Relaxed structures: HfPdCu

In HfPdCu, every Hf atom was replaced by Sc, Ti or Zr. Each began in the structure of HfPdCu, and the atoms and the lattice relaxed within its symmetry.

HfPdCu (I4mm), relaxed in optPBE-vdW (VASP):
{"group": "I4mm", "cell": {"a": 3.416, "c": 8.419}, "sites": [["Cu", "2a", 0, 0, 0.3334], ["Hf", "2a", 0, 0, 0], ["Pd", "2a", 0, 0, 0.6655]]}

HfPdCu (I4mm), relaxed in r2SCAN+SOC (our DFT code):
{"group": "I4mm", "cell": {"a": 3.377, "c": 8.353}, "sites": [["Cu", "2a", 0, 0, 0.3328], ["Hf", "2a", 0, 0, 0.9995], ["Pd", "2a", 0, 0, 0.6666]]}

ScPdCu (I4mm), relaxed in PBEsol (our DFT code):
{"group": "I4mm", "cell": {"a": 3.322, "c": 8.407}, "sites": [["Cu", "2a", 0, 0, 0.33], ["Pd", "2a", 0, 0, 0.6683], ["Sc", "2a", 0, 0, 0.0006]]}

ScPdCu (I4mm), relaxed in optPBE-vdW (VASP):
{"group": "I4mm", "cell": {"a": 3.396, "c": 8.522}, "sites": [["Cu", "2a", 0, 0, 0.3315], ["Pd", "2a", 0, 0, 0.6663], ["Sc", "2a", 0, 0, 0.0011]]}

ScPdCu (I4mm), relaxed in r2SCAN+SOC (our DFT code):
{"group": "I4mm", "cell": {"a": 3.347, "c": 8.477}, "sites": [["Cu", "2a", 0, 0, 0.33], ["Pd", "2a", 0, 0, 0.6682], ["Sc", "2a", 0, 0, 0.0007]]}

TiPdCu (I4mm), relaxed in PBEsol (our DFT code):
{"group": "I4mm", "cell": {"a": 3.22, "c": 8.072}, "sites": [["Cu", "2a", 0, 0, 0.3348], ["Pd", "2a", 0, 0, 0.665], ["Ti", "2a", 0, 0, 0.9991]]}

TiPdCu (I4mm), relaxed in optPBE-vdW (VASP):
{"group": "I4mm", "cell": {"a": 3.28, "c": 8.2}, "sites": [["Cu", "2a", 0, 0, 0.3352], ["Pd", "2a", 0, 0, 0.6641], ["Ti", "2a", 0, 0, 0.9996]]}

TiPdCu (I4mm), relaxed in r2SCAN+SOC (our DFT code):
{"group": "I4mm", "cell": {"a": 3.238, "c": 8.126}, "sites": [["Cu", "2a", 0, 0, 0.3349], ["Pd", "2a", 0, 0, 0.665], ["Ti", "2a", 0, 0, 0.9991]]}

ZrPdCu (I4mm), relaxed in PBEsol (our DFT code):
{"group": "I4mm", "cell": {"a": 3.389, "c": 8.321}, "sites": [["Cu", "2a", 0, 0, 0.3315], ["Pd", "2a", 0, 0, 0.6675], ["Zr", "2a", 0, 0, 0.9999]]}

ZrPdCu (I4mm), relaxed in optPBE-vdW (VASP):
{"group": "I4mm", "cell": {"a": 3.452, "c": 8.45}, "sites": [["Cu", "2a", 0, 0, 0.3325], ["Pd", "2a", 0, 0, 0.6662], ["Zr", "2a", 0, 0, 0.0002]]}

ZrPdCu (I4mm), relaxed in r2SCAN+SOC (our DFT code):
{"group": "I4mm", "cell": {"a": 3.416, "c": 8.378}, "sites": [["Cu", "2a", 0, 0, 0.3317], ["Pd", "2a", 0, 0, 0.6673], ["Zr", "2a", 0, 0, 0.9999]]}

TiPdCu (I4mm), held on the lattice of HfPdCu, relaxed in r2SCAN (our DFT code):
{"group": "I4mm", "cell": {"a": 3.379, "c": 8.358}, "sites": [["Cu", "2a", 0, 0, 0.3352], ["Pd", "2a", 0, 0, 0.6624], ["Ti", "2a", 0, 0, 0.0013]]}

TiPdCu (I4mm), held on the lattice of HfPdCu, relaxed in PBEsol (our DFT code):
{"group": "I4mm", "cell": {"a": 3.359, "c": 8.305}, "sites": [["Cu", "2a", 0, 0, 0.3351], ["Pd", "2a", 0, 0, 0.6626], ["Ti", "2a", 0, 0, 0.0013]]}

TiPdCu (I4mm), held on the lattice of HfPdCu, relaxed in optPBE-vdW (VASP):
{"group": "I4mm", "cell": {"a": 3.416, "c": 8.419}, "sites": [["Cu", "2a", 0, 0, 0.3357], ["Pd", "2a", 0, 0, 0.6614], ["Ti", "2a", 0, 0, 0.0018]]}

TiPdCu (I4mm), held on the lattice of HfPdCu, relaxed in r2SCAN+SOC (our DFT code):
{"group": "I4mm", "cell": {"a": 3.377, "c": 8.353}, "sites": [["Cu", "2a", 0, 0, 0.3352], ["Pd", "2a", 0, 0, 0.6624], ["Ti", "2a", 0, 0, 0.0012]]}
